Relaxed structures: Co4CuSe8

A uniaxial stress strained Co4CuSe8 along [001]. Positive strain is tensile. Indices refer to the conventional cell of the ordered crystal (F-43m). The atoms and the rest of the lattice relaxed, so that the only stress is the imposed one.

Co4CuSe8 (F-43m), relaxed in PBEsol (VASP):
{"group": "F-43m", "cell": {"a": 9.769}, "sites": [["Co", "16e", 0.1219, 0.1219, 0.6219], ["Cu", "4a", 0, 0, 0], ["Se", "16e", 0.1161, 0.1161, 0.3839], ["Se", "16e", 0.1372, 0.1372, 0.8628]]}

Co4CuSe8 (F-43m), relaxed in vdW-DF3-opt1 (Quantum ESPRESSO):
{"group": "F-43m", "cell": {"a": 9.79}, "sites": [["Co", "16e", 0.1215, 0.1215, 0.6215], ["Cu", "4a", 0, 0, 0], ["Se", "16e", 0.1173, 0.1173, 0.3827], ["Se", "16e", 0.1369, 0.1369, 0.8631]]}

Co4CuSe8 (F-43m), -1.2% uniaxial strain along [001], relaxed in r2SCAN (VASP):
{"group": "I-4m2", "cell": {"a": 7.014, "c": 9.758}, "sites": [["Co", "8i", 0, 0.2447, 0.6223], ["Cu", "2a", 0, 0, 0], ["Se", "8i", 0, 0.228, 0.3824], ["Se", "8i", 0, 0.2749, 0.8655]]}

Co4CuSe8 (F-43m), -1.2% uniaxial strain along [001], relaxed in PBEsol (VASP):
{"group": "I-4m2", "cell": {"a": 6.937, "c": 9.652}, "sites": [["Co", "8i", 0, 0.2438, 0.6216], ["Cu", "2a", 0, 0, 0], ["Se", "8i", 0, 0.2302, 0.381], ["Se", "8i", 0, 0.2763, 0.8648]]}

Co4CuSe8 (F-43m), -1.2% uniaxial strain along [001], relaxed in vdW-DF3-opt1 (Quantum ESPRESSO):
{"group": "I-4m2", "cell": {"a": 6.954, "c": 9.672}, "sites": [["Co", "8i", 0, 0.2431, 0.3787], ["Cu", "2a", 0, 0, 0], ["Se", "8i", 0, 0.2324, 0.6201], ["Se", "8i", 0, 0.2756, 0.1349]]}

Co4CuSe8 (F-43m), +1.2% uniaxial strain along [001], relaxed in r2SCAN (VASP):
{"group": "I-4m2", "cell": {"a": 6.955, "c": 9.995}, "sites": [["Co", "8i", 0, 0.2448, 0.6225], ["Cu", "2a", 0, 0, 0], ["Se", "8i", 0, 0.2318, 0.3877], ["Se", "8i", 0, 0.2711, 0.8615]]}

Co4CuSe8 (F-43m), +1.2% uniaxial strain along [001], relaxed in PBEsol (VASP):
{"group": "I-4m2", "cell": {"a": 6.879, "c": 9.886}, "sites": [["Co", "8i", 0, 0.2437, 0.6221], ["Cu", "2a", 0, 0, 0], ["Se", "8i", 0, 0.2341, 0.3867], ["Se", "8i", 0, 0.2725, 0.8609]]}

Co4CuSe8 (F-43m), +1.2% uniaxial strain along [001], relaxed in vdW-DF3-opt1 (Quantum ESPRESSO):
{"group": "I-4m2", "cell": {"a": 6.894, "c": 9.907}, "sites": [["Co", "8i", 0, 0.243, 0.6217], ["Cu", "2a", 0, 0, 0], ["Se", "8i", 0, 0.2365, 0.3855], ["Se", "8i", 0, 0.2719, 0.8612]]}

Co4CuSe8 (F-43m), +2.4% uniaxial strain along [001], relaxed in r2SCAN (VASP):
{"group": "I-4m2", "cell": {"a": 6.927, "c": 10.114}, "sites": [["Co", "8i", 0, 0.2449, 0.6225], ["Cu", "2a", 0, 0, 0], ["Se", "8i", 0, 0.2336, 0.3904], ["Se", "8i", 0, 0.2692, 0.8596]]}

Co4CuSe8 (F-43m), +2.4% uniaxial strain along [001], relaxed in PBEsol (VASP):
{"group": "I-4m2", "cell": {"a": 6.851, "c": 10.003}, "sites": [["Co", "8i", 0, 0.2437, 0.6224], ["Cu", "2a", 0, 0, 0], ["Se", "8i", 0, 0.2359, 0.3896], ["Se", "8i", 0, 0.2706, 0.859]]}

Co4CuSe8 (F-43m), +2.4% uniaxial strain along [001], relaxed in vdW-DF3-opt1 (Quantum ESPRESSO):
{"group": "I-4m2", "cell": {"a": 6.866, "c": 10.024}, "sites": [["Co", "8i", 0, 0.243, 0.6219], ["Cu", "2a", 0, 0, 0], ["Se", "8i", 0, 0.2383, 0.3883], ["Se", "8i", 0, 0.27, 0.8593]]}

Co4CuSe8 (F-43m), +2.4% uniaxial strain along [001], other dimensions held, relaxed in r2SCAN (VASP):
{"group": "I-4m2", "cell": {"a": 6.984, "c": 10.114}, "sites": [["Co", "8i", 0, 0.2453, 0.6226], ["Cu", "2a", 0, 0, 0], ["Se", "8i", 0, 0.2302, 0.3902], ["Se", "8i", 0, 0.2706, 0.8605]]}

Co4CuSe8 (F-43m), +2.4% uniaxial strain along [001], other dimensions held, relaxed in PBEsol (VASP):
{"group": "I-4m2", "cell": {"a": 6.908, "c": 10.003}, "sites": [["Co", "8i", 0, 0.2444, 0.6226], ["Cu", "2a", 0, 0, 0], ["Se", "8i", 0, 0.2319, 0.3896], ["Se", "8i", 0, 0.2719, 0.8598]]}

Co4CuSe8 (F-43m), +2.4% uniaxial strain along [001], other dimensions held, relaxed in vdW-DF3-opt1 (Quantum ESPRESSO):
{"group": "I-4m2", "cell": {"a": 6.922, "c": 10.024}, "sites": [["Co", "8i", 0, 0.2436, 0.6221], ["Cu", "2a", 0, 0, 0], ["Se", "8i", 0, 0.2346, 0.3882], ["Se", "8i", 0, 0.2713, 0.8602]]}
